Relaxed structures: Na2CO3

In Na2CO3, every Na atom was replaced by Li or Ag. Each began in the structure of Na2CO3, and the atoms and the lattice relaxed within its symmetry.

Na2CO3 (C2/m), relaxed in vdW-DF-cx (SIESTA):
{"group": "C2/m", "cell": {"a": 8.923, "b": 5.341, "c": 6.051, "beta": 103.55}, "sites": [["C", "4i", 0.1633, 0.5, 0.2496], ["Na", "2a", 0, 0, 0], ["Na", "2c", 0, 0, 0.5], ["Na", "4i", 0.1679, 0.5, 0.739], ["O", "4i", 0.2132, 0, 0.8313], ["O", "8j", 0.1013, 0.2885, 0.2917]]}

Li2CO3 (C2/m), unstable to distortion according to a learned potential, relaxed in r2SCAN (our DFT code):
{"group": "C2/m", "cell": {"a": 8.488, "b": 4.863, "c": 5.307, "beta": 103.34}, "sites": [["C", "4i", 0.1659, 0.5, 0.2448], ["Li", "2a", 0, 0, 0], ["Li", "2c", 0, 0, 0.5], ["Li", "4i", 0.2143, 0.5, 0.7635], ["O", "4i", 0.2037, 0, 0.8414], ["O", "8j", 0.1031, 0.2706, 0.2888]]}

Ag2CO3 (C2/m), unstable to distortion according to a learned potential, relaxed in vdW-DF-cx (SIESTA):
{"group": "C2/m", "cell": {"a": 9.227, "b": 5.221, "c": 6.765, "beta": 113.52}, "sites": [["Ag", "2a", 0, 0, 0], ["Ag", "2c", 0, 0, 0.5], ["Ag", "4i", 0.1576, 0.5, 0.7321], ["C", "4i", 0.1592, 0.5, 0.2508], ["O", "4i", 0.2307, 0, 0.8258], ["O", "8j", 0.104, 0.2833, 0.2896]]}

Ag2CO3 (C2/m), held on the lattice of Na2CO3, relaxed in PBEsol (VASP):
{"group": "C2/m", "cell": {"a": 8.851, "b": 5.292, "c": 6.014, "beta": 102.91}, "sites": [["Ag", "2a", 0, 0, 0], ["Ag", "2c", 0, 0, 0.5], ["Ag", "4i", 0.1616, 0.5, 0.7363], ["C", "4i", 0.1681, 0.5, 0.2473], ["O", "4i", 0.2188, 0, 0.8546], ["O", "8j", 0.1109, 0.2882, 0.2978]]}
